Computed properties of Hf3WO8 (Pmmm)

Hf3WO8 was built from Hf3TiO8 (Pmmm; itself made from HfO2 by substitution) by replacing Ti by V, then replacing V by W.

How was it computed?
VASP relaxed the cell in PBEsol, with PBE PAW potentials (O, Hf_pv, W_sv), a 520 eV cutoff, Gaussian smearing of 0.1 eV. A copy was also relaxed with the machine-learned potential MACE-MPA-0.

Computing times, on virtual CPUs of a shared server
Method | k-points | One run
PBEsol (VASP) | 9×7×5 | 95 s on 2 CPUs
r2SCAN (VASP) | 9×7×5 | 3.3 min on 4 CPUs
MACE-MPA-0 | n/a | under 1 s on 1 CPU
One run is the wall time to compute the 12-atom cell from scratch, at fixed geometry with those k-points, plus any analysis of its bands, orbitals and charges, which differs between methods.

A machine-learned potential finds that this structure, once disturbed, distorts and gains at least 7 meV per atom.

Where are the atoms?
The crystal is orthorhombic (Pmmm). Its primitive cell in extended XYZ format, in Å:
12
Lattice="3.5382 0 0 0 4.9596 0 0 0 7.0879" pbc="T T T"
O 0 3.731 5.299
O 0 1.228 1.789
O 0 3.731 1.789
O 0 1.228 5.299
O 1.769 1.182 3.544
O 1.769 3.71 0
O 1.769 1.25 0
O 1.769 3.777 3.544
W 0 0 3.544
Hf 0 0 0
Hf 1.769 2.48 5.3
Hf 1.769 2.48 1.788

What does the calculation predict?
Property | Method and value
Formation energy (eV/atom) | PBEsol gives −3.062
Volume per atom (Å³) | PBEsol gives 10.36, MACE-MPA-0 gives 10.85
Bulk modulus (GPa) | MACE-MPA-0 gives 268

It has no band gap in PBEsol, and the states at the Fermi level are mainly W d.

What is known of its stability?
At 0 K, MACE-MPA-0 finds it unstable, with imaginary vibration at the zone centre (down to 134i cm⁻¹).